Monoclinic Zr3HfSe2Te6 from first principles

This crystal was built from Zr3TiSe2Te6 (P2/m; itself made from ZrTe2 by substitution) by replacing Ti by Hf.

VASP relaxed the cell in r2SCAN+rVV10, with PBE PAW potentials (Se, Zr_sv, Te, Hf_pv), a 450 eV cutoff, Gaussian smearing of 0.1 eV. That geometry also served for the hybrid HSE06 (VASP). A copy was also relaxed with rev-vdW-DF2 (VASP).

Computing times, on virtual CPUs of a shared AMD EPYC server
Method | k-points | One run
r2SCAN+rVV10 (VASP) | 3×8×3 | 3.8 min on 12 CPUs
rev-vdW-DF2 (VASP) | 3×8×3 | 2.2 min on 8 CPUs
mBEEF (VASP) | 3×8×3 | 20 min on 2 CPUs
HSE06 (VASP) | 4×8×4 | 57 min on 16 CPUs
One run is the wall time to compute the 12-atom cell from scratch, at fixed geometry with those k-points, plus any analysis of its bands, orbitals and charges, which differs between methods. HSE06 (VASP) takes its exact exchange from every second k-point along each axis.

HSE06 tends to make a metal's bands too wide and its moments too large, so a GGA is often nearer to measurement. The density of states is a broadened average over interpolated bands, and can be 20% or more from the value at the Fermi level itself.

The crystal is monoclinic, P2/m (No. 10), with a = 9.492 Å, b = 3.940 Å, c = 9.616 Å, β = 91.0°. Its sites are Hf 1g (1/2, 0, 1/2); Se 2m (0.051, 0, 0.723); Zr 1a (0, 0, 0), 2n (0.241, 1/2, 0.752); Te 2n (0.282, 1/2, 0.453), 2n (0.218, 1/2, 0.053), 2m (0.534, 0, 0.204).

Property | r2SCAN+rVV10 | HSE06 | rev-vdW-DF2
Formation energy (eV/atom) | −1.161 | n/a | −0.989
Volume per atom (Å³) | 29.97 | n/a | 28.80
Density of states within 0.4 eV of E_F (states/eV per atom) | 0.21 | 0.11 | 0.30

It has no band gap in r2SCAN+rVV10, and the states at the Fermi level are mainly Zr d and Te p. It has none in HSE06 either.